Relaxed structures: Ru3Rh

In Ru3Rh, one Ru atom in 18 was replaced by Mn, Cu or Pt. All runs used one cell of 24 atoms, in which the atoms and the lattice relaxed.

Ru3Rh (P63/mmc), relaxed in r2SCAN:
{"group": "P6_3/mmc", "cell": {"a": 5.407, "c": 4.275}, "sites": [["Rh", "2c", "1/3", "2/3", 0.25], ["Ru", "6h", 0.1665, 0.333, 0.75]]}

Ru3Rh (P63/mmc), relaxed in PBEsol:
{"group": "P6_3/mmc", "cell": {"a": 5.381, "c": 4.259}, "sites": [["Rh", "2d", "1/3", "2/3", 0.75], ["Ru", "6h", 0.1665, 0.333, 0.25]]}

Ru3Rh (P63/mmc), relaxed in r2SCAN+rVV10:
{"group": "P6_3/mmc", "cell": {"a": 5.391, "c": 4.265}, "sites": [["Rh", "2d", "1/3", "2/3", 0.75], ["Ru", "6h", 0.1665, 0.3331, 0.25]]}

Ru3Rh (P63/mmc), relaxed in HSE06:
{"group": "P6_3/mmc", "cell": {"a": 5.37, "c": 4.241}, "sites": [["Rh", "2d", "1/3", "2/3", 0.75], ["Ru", "6h", 0.1666, 0.3331, 0.25]]}

Mn substituting for Ru in Ru3Rh (P63/mmc), 1 in 18, spin-polarized, relaxed in r2SCAN:
24
Lattice="5.4041 0 4.2797 -2.7024 4.6779 4.2801 -2.7024 -4.6779 4.2801" pbc="T T T"
Ru 0.003 -1.558 3.222
Ru -1.345 0.776 3.211
Ru 1.342 0.773 3.205
Rh 0.002 -3.114 5.341
Ru -1.344 -0.773 5.339
Ru 1.345 -0.77 5.34
Ru 0.002 1.558 5.345
Ru -1.354 3.902 5.348
Ru -2.703 -3.118 5.35
Ru 4.056 -0.776 5.352
Rh -2.703 1.559 5.35
Rh 2.7 1.563 5.359
Ru 1.359 -3.905 7.495
Rh -2.71 -1.568 7.495
Mn 0 -1.552 7.49
Rh 2.709 -1.568 7.485
Ru -4.06 0.776 7.489
Ru -1.336 0.777 7.485
Ru 1.335 0.777 7.495
Rh 0 3.108 7.49
Ru 2.698 3.12 7.478
Ru -1.346 -0.77 9.64
Ru 1.343 -0.773 9.641
Ru -0.003 1.558 9.635

Mn substituting for Ru in Ru3Rh (P63/mmc), 1 in 18, spin-polarized, relaxed in PBEsol:
24
Lattice="5.3708 0 4.2498 -2.6856 4.6475 4.25 -2.6856 -4.6475 4.25" pbc="T T T"
Ru 0.002 -1.547 3.194
Ru -1.34 0.774 3.187
Ru 1.345 0.784 3.188
Ru -2.686 -3.1 5.313
Rh 0.001 -3.085 5.323
Ru -1.326 -0.78 5.326
Ru 1.327 -0.778 5.326
Ru 4.028 -0.772 5.313
Rh -2.686 1.545 5.313
Ru -0.001 1.548 5.31
Rh 2.684 1.562 5.301
Ru -1.343 3.876 5.311
Ru 1.34 -3.864 7.437
Rh -2.677 -1.553 7.437
Rh 2.676 -1.553 7.438
Mn 0 -1.535 7.437
Ru -4.032 0.774 7.438
Ru -1.329 0.758 7.437
Ru 1.328 0.758 7.438
Rh 0 3.096 7.437
Ru 2.684 3.101 7.431
Ru -1.328 -0.778 9.549
Ru 1.326 -0.78 9.549
Ru 0.001 1.548 9.565

Mn substituting for Ru in Ru3Rh (P63/mmc), 1 in 18, spin-polarized, relaxed in r2SCAN+rVV10:
24
Lattice="5.3882 0 4.2687 -2.6945 4.6641 4.2691 -2.6945 -4.6641 4.2691" pbc="T T T"
Ru 0.003 -1.554 3.213
Ru -1.342 0.774 3.203
Ru 1.34 0.772 3.197
Ru -2.695 -3.109 5.336
Rh 0.002 -3.105 5.329
Ru -1.34 -0.772 5.327
Ru 1.341 -0.769 5.328
Ru 4.044 -0.774 5.338
Rh -2.695 1.554 5.336
Ru 0.002 1.554 5.332
Rh 2.692 1.56 5.344
Ru -1.35 3.89 5.334
Ru 1.354 -3.892 7.475
Rh -2.701 -1.563 7.475
Rh 2.7 -1.563 7.466
Mn 0 -1.547 7.471
Ru -4.047 0.774 7.47
Ru -1.333 0.774 7.466
Ru 1.332 0.774 7.476
Rh 0 3.1 7.471
Ru 2.69 3.111 7.459
Ru -1.342 -0.769 9.614
Ru 1.339 -0.772 9.614
Ru -0.003 1.554 9.61

Mn substituting for Ru in Ru3Rh (P63/mmc), 1 in 18, spin-polarized, relaxed in HSE06:
24
Lattice="5.3681 0 4.2593 -2.685 4.6568 4.2606 -2.685 -4.6568 4.2606" pbc="T T T"
Ru 0.006 -1.552 3.21
Ru -1.334 0.765 3.198
Ru 1.326 0.754 3.188
Ru -2.685 -3.103 5.326
Rh 0.001 -3.106 5.303
Ru -1.341 -0.757 5.298
Ru 1.34 -0.752 5.301
Ru 4.031 -0.769 5.328
Ru 0.003 1.55 5.32
Rh -2.685 1.556 5.326
Rh 2.681 1.55 5.347
Ru -1.348 3.888 5.322
Rh 2.699 -1.565 7.447
Ru -1.326 0.784 7.449
Ru 2.677 3.105 7.44
Ru 1.357 -3.903 7.462
Rh -2.702 -1.565 7.463
Mn -0.001 -1.558 7.455
Ru -4.036 0.765 7.453
Ru 1.324 0.784 7.461
Rh -0.001 3.088 7.455
Ru -1.343 -0.752 9.61
Ru 1.339 -0.757 9.612
Ru -0.005 1.55 9.591

Cu substituting for Ru in Ru3Rh (P63/mmc), 1 in 18, relaxed in r2SCAN:
24
Lattice="5.3955 0 4.2751 -2.6994 4.6714 4.2772 -2.6994 -4.6714 4.2772" pbc="T T T"
Ru 0.006 -1.557 3.22
Ru -1.345 0.771 3.217
Ru 1.339 0.773 3.208
Ru -2.7 -3.116 5.346
Rh -0.002 -3.109 5.33
Ru -1.331 -0.773 5.331
Ru 1.333 -0.77 5.332
Ru 4.049 -0.772 5.348
Rh -2.7 1.556 5.346
Ru 0.001 1.562 5.338
Ru -1.353 3.899 5.343
Rh 2.697 1.563 5.36
Ru 1.356 -3.899 7.483
Rh -2.706 -1.566 7.486
Cu -0.002 -1.564 7.484
Rh 2.702 -1.566 7.482
Ru -4.055 0.771 7.476
Ru -1.336 0.777 7.478
Ru 1.332 0.777 7.49
Rh -0.002 3.107 7.484
Ru 2.69 3.114 7.47
Ru -1.337 -0.77 9.636
Ru 1.327 -0.773 9.637
Ru -0.005 1.562 9.63

Cu substituting for Ru in Ru3Rh (P63/mmc), 1 in 18, relaxed in PBEsol:
24
Lattice="5.3697 0 4.2592 -2.6863 4.649 4.261 -2.6863 -4.649 4.261" pbc="T T T"
Ru 0.005 -1.549 3.208
Ru -1.338 0.768 3.204
Ru 1.334 0.77 3.196
Ru -2.687 -3.101 5.326
Rh -0.001 -3.095 5.31
Ru -1.327 -0.77 5.313
Ru 1.327 -0.767 5.313
Ru 4.03 -0.769 5.327
Rh -2.687 1.549 5.326
Ru 0.002 1.554 5.319
Rh 2.684 1.554 5.341
Ru -1.347 3.88 5.323
Ru -4.035 0.768 7.448
Ru 2.678 3.1 7.443
Ru 1.349 -3.879 7.455
Rh -2.694 -1.558 7.458
Cu -0.002 -1.556 7.456
Rh 2.691 -1.558 7.454
Ru -1.331 0.774 7.45
Ru 1.327 0.774 7.461
Rh -0.002 3.093 7.456
Ru -1.331 -0.767 9.598
Ru 1.323 -0.77 9.599
Ru -0.005 1.554 9.592

Cu substituting for Ru in Ru3Rh (P63/mmc), 1 in 18, relaxed in r2SCAN+rVV10:
24
Lattice="5.3797 0 4.2647 -2.6913 4.658 4.2665 -2.6913 -4.658 4.2665" pbc="T T T"
Ru 0.006 -1.553 3.212
Ru -1.341 0.769 3.209
Ru 1.336 0.771 3.2
Ru -2.692 -3.106 5.333
Rh -0.002 -3.099 5.318
Ru -1.328 -0.771 5.319
Ru 1.329 -0.768 5.32
Ru 4.037 -0.77 5.335
Rh -2.692 1.552 5.333
Ru 0.002 1.558 5.325
Rh 2.69 1.559 5.347
Ru -1.349 3.888 5.329
Ru 1.352 -3.887 7.464
Rh -2.697 -1.561 7.467
Cu -0.002 -1.56 7.465
Rh 2.694 -1.561 7.464
Ru -4.042 0.769 7.457
Ru -1.332 0.774 7.46
Ru 1.328 0.774 7.471
Rh -0.002 3.099 7.465
Ru 2.682 3.105 7.452
Ru -1.332 -0.768 9.611
Ru 1.324 -0.771 9.612
Ru -0.005 1.558 9.605

Cu substituting for Ru in Ru3Rh (P63/mmc), 1 in 18, relaxed in HSE06:
24
Lattice="5.3606 0 4.2436 -2.684 4.6395 4.2483 -2.684 -4.6395 4.2483" pbc="T T T"
Ru 0.008 -1.546 3.202
Ru -1.334 0.764 3.197
Ru 1.326 0.764 3.185
Ru -2.685 -3.093 5.31
Rh -0.005 -3.091 5.287
Ru -1.322 -0.764 5.286
Ru 1.323 -0.762 5.288
Ru 4.022 -0.767 5.311
Rh -2.685 1.544 5.31
Rh 2.68 1.549 5.328
Ru -0.001 1.553 5.298
Ru -1.346 3.872 5.305
Ru 1.349 -3.875 7.431
Rh -2.695 -1.554 7.434
Cu -0.004 -1.557 7.432
Rh 2.686 -1.554 7.43
Ru -4.035 0.764 7.423
Ru -1.326 0.776 7.427
Ru 1.317 0.776 7.437
Rh -0.004 3.084 7.432
Ru 2.668 3.094 7.413
Ru -1.331 -0.762 9.576
Ru 1.314 -0.765 9.578
Ru -0.008 1.553 9.565

Pt substituting for Ru in Ru3Rh (P63/mmc), 1 in 18, relaxed in r2SCAN:
24
Lattice="5.4109 0 4.2859 -2.7064 4.6915 4.287 -2.7064 -4.6915 4.287" pbc="T T T"
Ru -0.005 -1.564 3.217
Ru -1.354 0.775 3.217
Ru 1.343 0.763 3.214
Rh -0.003 -3.136 5.339
Ru -1.362 -0.769 5.335
Ru 1.362 -0.774 5.334
Ru -2.707 -3.13 5.359
Ru 4.062 -0.78 5.357
Rh -2.707 1.57 5.359
Ru 0 1.565 5.356
Rh 2.708 1.556 5.378
Ru -1.358 3.911 5.359
Ru 1.362 -3.929 7.502
Rh -2.733 -1.568 7.505
Pt -0.001 -1.569 7.502
Rh 2.73 -1.568 7.499
Ru -4.059 0.775 7.5
Ru -1.359 0.801 7.499
Ru 1.357 0.801 7.504
Rh -0.001 3.121 7.502
Ru 2.709 3.127 7.499
Ru -0.002 1.565 9.647
Ru -1.365 -0.774 9.67
Ru 1.359 -0.769 9.668

Pt substituting for Ru in Ru3Rh (P63/mmc), 1 in 18, relaxed in PBEsol:
24
Lattice="5.3852 0 4.2697 -2.6933 4.6686 4.2706 -2.6933 -4.6686 4.2706" pbc="T T T"
Ru -0.004 -1.556 3.204
Ru -1.347 0.772 3.205
Ru 1.336 0.76 3.202
Ru -2.693 -3.114 5.338
Rh -0.003 -3.121 5.319
Ru -1.355 -0.767 5.316
Ru 1.355 -0.77 5.315
Ru 4.043 -0.776 5.337
Rh -2.693 1.561 5.338
Ru 0 1.557 5.336
Ru -1.351 3.892 5.339
Rh 2.694 1.548 5.357
Ru 1.355 -3.908 7.473
Rh -2.718 -1.56 7.476
Pt -0.001 -1.561 7.473
Rh 2.716 -1.56 7.47
Ru -4.04 0.772 7.472
Ru -1.352 0.796 7.47
Ru 1.35 0.796 7.476
Rh -0.001 3.106 7.473
Ru 2.696 3.112 7.472
Ru -1.357 -0.77 9.631
Ru 1.353 -0.767 9.63
Ru -0.002 1.557 9.61

Pt substituting for Ru in Ru3Rh (P63/mmc), 1 in 18, relaxed in r2SCAN+rVV10:
24
Lattice="5.3951 0 4.2754 -2.6984 4.6778 4.2765 -2.6984 -4.6778 4.2765" pbc="T T T"
Ru -0.005 -1.56 3.209
Ru -1.35 0.773 3.209
Ru 1.339 0.761 3.206
Ru -2.699 -3.12 5.346
Rh -0.003 -3.126 5.326
Ru -1.358 -0.768 5.323
Ru 1.358 -0.772 5.321
Ru 4.05 -0.778 5.344
Rh -2.699 1.565 5.346
Ru 0 1.561 5.343
Ru -1.354 3.9 5.346
Rh 2.699 1.551 5.364
Ru 1.357 -3.917 7.484
Rh -2.723 -1.563 7.486
Pt -0.001 -1.564 7.483
Rh 2.721 -1.563 7.48
Ru -4.047 0.773 7.482
Ru -1.355 0.798 7.481
Ru 1.353 0.798 7.486
Rh -0.001 3.112 7.483
Ru 2.701 3.118 7.481
Ru -1.36 -0.772 9.645
Ru 1.356 -0.768 9.644
Ru -0.002 1.561 9.623

Pt substituting for Ru in Ru3Rh (P63/mmc), 1 in 18, relaxed in HSE06:
24
Lattice="5.373 0 4.2521 -2.6889 4.6602 4.255 -2.6889 -4.6602 4.255" pbc="T T T"
Ru -0.009 -1.554 3.195
Ru -1.347 0.767 3.193
Ru 1.333 0.756 3.19
Ru -2.689 -3.107 5.319
Rh -0.004 -3.116 5.297
Ru -1.356 -0.762 5.292
Ru 1.355 -0.768 5.29
Ru 4.034 -0.776 5.315
Rh 2.687 1.544 5.337
Rh -2.689 1.56 5.319
Ru 0.001 1.556 5.315
Ru -1.35 3.884 5.319
Ru 1.35 -3.904 7.444
Rh -2.72 -1.557 7.448
Pt -0.003 -1.559 7.445
Rh 2.715 -1.557 7.441
Ru -4.032 0.767 7.444
Ru -1.35 0.8 7.443
Ru 1.344 0.8 7.446
Rh -0.003 3.097 7.445
Ru 2.692 3.106 7.439
Ru -1.36 -0.768 9.599
Ru 1.35 -0.762 9.597
Ru -0.006 1.556 9.574
